Computed properties of Al6Sn5 (R-3c)

Al6Sn5 was built from Al6Ge5 (R-3c) by replacing Ge by Sn.

How was it computed?
We optimised the atoms and lattice with plane-wave r2SCAN in VASP, keeping the symmetry. We then ran the hybrid HSE06 (VASP) on the result. For comparison we relaxed it with PBEsol (GPAW) and the machine-learned potential MACE-MPA-0.

Computing times, on virtual CPUs of a shared Intel Xeon server
Method | k-points | One run
r2SCAN (VASP) | 3×3×3 | not given
PBEsol (GPAW) | 3×3×3 | 4.5 min on 2 CPUs
r2SCAN+D3(BJ) (VASP) | 3×3×3 | not given
LMBJ (VASP) | 3×3×3 | not given
HSE12 (VASP) | 2×2×2 | not given
HSE06 (VASP) | 2×2×2 | not given
MACE-MPA-0 | n/a | under 1 s on 1 CPU
One run is the wall time to compute the 22-atom cell from scratch, at fixed geometry with those k-points, plus any analysis of its bands, orbitals and charges, which differs between methods. Semilocal runs correct the energies, forces and stresses of HSE06 (VASP) for a coarse k-mesh, and a single run's time leaves them out.

The HSE06 k-mesh is coarse, which can put its gap about 0.1 eV off.

Where are the atoms?
{"space_group": "R-3c (No. 167, hexagonal axes)", "abc_angstrom": [12.326, 12.326, 12.61], "angles": [90, 90, 120], "sites": [["Al", "36f", 0.244, 0.0806, 0.0961], ["Sn", "12c", 0, 0, 0.137], ["Sn", "18e", 0, 0.3591, 0.25]]}

What does the calculation predict?
Property | r2SCAN | HSE06 | PBEsol | MACE-MPA-0
Band gap (eV) | 0.35 | 0.46 | 0.24 | n/a
Formation energy (eV/atom) | 0.157 | n/a | 0.135 | 0.170
Volume per atom (Å³) | 25.14 | n/a | 24.68 | 25.82
Bulk modulus (GPa) | 56 | n/a | 55 | 48
Harmonic-mean electron mass (m_e) | n/a | 0.078 | n/a | n/a
Harmonic-mean hole mass (m_e) | 0.10 | 0.10 | n/a | n/a
Shear modulus (GPa) | 37 | n/a | 31 | 11
Debye temperature from elasticity (K) | 320 | n/a | 294 | 176
Highest TO phonon at Γ (cm⁻¹) | n/a | n/a | 310 | 262

In r2SCAN the gap is indirect; the valence edge is mainly Sn p; the conduction edge is mainly Al s and Sn s.

What is known of its stability?
At 0 K, PBEsol finds no imaginary vibration at the zone centre, though MACE-MPA-0 finds a vibration that is very soft or unstable. In r2SCAN it is unstable against its elements.